Relaxed structures: BaMgAu

A uniaxial stress strained BaMgAu along [11-20]. Positive strain is tensile. Indices refer to the conventional cell of the ordered crystal (P-62m). The atoms and the rest of the lattice relaxed, so that the only stress is the imposed one.

BaMgAu (P-62m), relaxed in PBEsol (VASP):
{"group": "P-62m", "cell": {"a": 8.087, "c": 4.448}, "sites": [["Au", "1a", 0, 0, 0], ["Au", "2d", "1/3", "2/3", 0.5], ["Ba", "3f", 0, 0.4171, 0], ["Mg", "3g", 0, 0.7732, 0.5]]}

BaMgAu (P-62m), -1.5% uniaxial strain along [11-20], relaxed in r2SCAN (VASP):
{"group": "Amm2", "cell": {"a": 4.38, "b": 14.93, "c": 8.189}, "sites": [["Au", "2a", 0, 0, 0.0118], ["Au", "4e", 0.5, 0.1666, 0.4694], ["Ba", "2a", 0, 0, 0.4324], ["Ba", "4d", 0, 0.2039, 0.781], ["Mg", "2b", 0.5, 0, 0.8039], ["Mg", "4e", 0.5, 0.1092, 0.1255]]}

BaMgAu (P-62m), -1.5% uniaxial strain along [11-20], relaxed in PBEsol (VASP):
{"group": "Amm2", "cell": {"a": 4.478, "b": 14.071, "c": 7.966}, "sites": [["Au", "2a", 0, 0, 0.0004], ["Au", "4e", 0.5, 0.1658, 0.4954], ["Ba", "2a", 0, 0, 0.4191], ["Ba", "4d", 0, 0.2075, 0.7905], ["Mg", "2b", 0.5, 0, 0.7754], ["Mg", "4e", 0.5, 0.1133, 0.1167]]}

BaMgAu (P-62m), +1.5% uniaxial strain along [11-20], relaxed in r2SCAN (VASP):
{"group": "Amm2", "cell": {"a": 4.434, "b": 14.168, "c": 8.438}, "sites": [["Au", "2a", 0, 0, 0.0071], ["Au", "4e", 0.5, 0.1638, 0.4723], ["Ba", "2a", 0, 0, 0.5914], ["Ba", "4d", 0, 0.2172, 0.2017], ["Mg", "2b", 0.5, 0, 0.2365], ["Mg", "4e", 0.5, 0.1091, 0.9084]]}

BaMgAu (P-62m), +1.5% uniaxial strain along [11-20], relaxed in PBEsol (VASP):
{"group": "Amm2", "cell": {"a": 4.426, "b": 13.915, "c": 8.209}, "sites": [["Au", "2a", 0, 0, 0.0018], ["Au", "4e", 0.5, 0.1672, 0.4916], ["Ba", "2a", 0, 0, 0.586], ["Ba", "4d", 0, 0.2105, 0.2065], ["Mg", "2b", 0.5, 0, 0.2313], ["Mg", "4e", 0.5, 0.1133, 0.8924]]}

BaMgAu (P-62m), +3% uniaxial strain along [11-20], relaxed in r2SCAN (VASP):
{"group": "Amm2", "cell": {"a": 4.407, "b": 14.103, "c": 8.563}, "sites": [["Au", "2a", 0, 0, 0.0085], ["Au", "4e", 0.5, 0.1649, 0.4681], ["Ba", "2a", 0, 0, 0.5921], ["Ba", "4d", 0, 0.2183, 0.201], ["Mg", "2b", 0.5, 0, 0.2378], ["Mg", "4e", 0.5, 0.1094, 0.9117]]}

BaMgAu (P-62m), +3% uniaxial strain along [11-20], relaxed in PBEsol (VASP):
{"group": "Amm2", "cell": {"a": 4.401, "b": 13.839, "c": 8.33}, "sites": [["Au", "2a", 0, 0, 0.004], ["Au", "4e", 0.5, 0.1674, 0.4827], ["Ba", "2a", 0, 0, 0.589], ["Ba", "4d", 0, 0.2128, 0.2041], ["Mg", "2b", 0.5, 0, 0.2358], ["Mg", "4e", 0.5, 0.1133, 0.8988]]}

BaMgAu (P-62m), +3% uniaxial strain along [11-20], other dimensions held, relaxed in r2SCAN (VASP):
{"group": "Amm2", "cell": {"a": 4.434, "b": 14.4, "c": 8.563}, "sites": [["Au", "2a", 0, 0, 0.0087], ["Au", "4e", 0.5, 0.1622, 0.4681], ["Ba", "2a", 0, 0, 0.5918], ["Ba", "4d", 0, 0.2183, 0.201], ["Mg", "2b", 0.5, 0, 0.2372], ["Mg", "4e", 0.5, 0.1076, 0.912]]}

BaMgAu (P-62m), +3% uniaxial strain along [11-20], other dimensions held, relaxed in PBEsol (VASP):
{"group": "Amm2", "cell": {"a": 4.448, "b": 14.008, "c": 8.33}, "sites": [["Au", "2a", 0, 0, 0.0031], ["Au", "4e", 0.5, 0.1671, 0.4855], ["Ba", "2a", 0, 0, 0.5878], ["Ba", "4d", 0, 0.2119, 0.2049], ["Mg", "2b", 0.5, 0, 0.2334], ["Mg", "4e", 0.5, 0.1126, 0.8974]]}
